LiAuHg4In2S8 (Pm)

This crystal was derived from CuHg2InS4 (Pmn21) by replacing Cu by Li, then replacing 50% of the Li by Au in an ordered pattern.

The geometry is from HSE06 (our DFT code, 420 eV cutoff) under symmetry constraints. Values from r2SCAN (our DFT code) follow a separate relaxation.

Computing times, on virtual CPUs of a shared AMD EPYC server
Method | k-points | One run
HSE06 (our DFT code) | 3×4×4 | 3 min on 4 CPUs
r2SCAN (our DFT code) | 3×4×4 | 2.5 min on 1 CPU
r2SCAN+D3(BJ)+SOC (our DFT code) | 3×4×4 | 3.3 min on 4 CPUs
r2SCAN0 (VASP) | 2×2×2 | not given
One run is the wall time to compute the 16-atom cell from scratch, at fixed geometry with those k-points, plus any analysis of its bands, orbitals and charges, which differs between methods.

An atom moved by 0.9 Å as the cell relaxed, so its bonds may not be those that it was built with. Spin-orbit coupling is left out of the properties listed below, though the crystal holds Hg. The formation energy's elemental references include the S8 molecule.

Band gap (eV): HSE06 gives 1.67, r2SCAN gives 1.21
Formation energy (eV/atom): HSE06 gives −0.492, r2SCAN gives −0.514
Volume per atom (Å³): HSE06 gives 25.04, r2SCAN gives 24.94
Harmonic-mean electron mass (m_e): r2SCAN gives 0.217

In HSE06 the gap is indirect. r2SCAN0 typically makes a semiconductor's gap 0.7 eV too wide. The hybrid r2SCAN0 in the program VASP disagrees on the band gap, giving 2.53 eV. AK13 in the program VASP disagrees on the harmonic-mean electron mass, giving 0.346 m_e.

At 0 K, PBEsol in our DFT code finds no imaginary vibration at the zone centre.

data_LiAuHg4In2S8
_symmetry_space_group_name_H-M 'Pm'
_symmetry_Int_Tables_number 6
_cell_length_a 6.735
_cell_length_b 8.362
_cell_length_c 7.112
_cell_angle_alpha 90
_cell_angle_beta 90.24
_cell_angle_gamma 90
loop_
_atom_site_label
_atom_site_fract_x
_atom_site_fract_y
_atom_site_fract_z
S1 0.394 0 0.186
S2 0.8609 0.5 0.8494
S3 0.8526 0 0.8069
S4 0.3626 0.5 0.1699
S5 0.8826 0.2491 0.3237
S6 0.3783 0.2527 0.6897
Au1 0.0769 0 0.0557
Li1 0.4949 0.5 0.8498
In1 0.4825 0 0.8464
In2 0.9931 0.5 0.1763
Hg1 0.5092 0.267 0.3547
Hg2 0.9976 0.2642 0.6618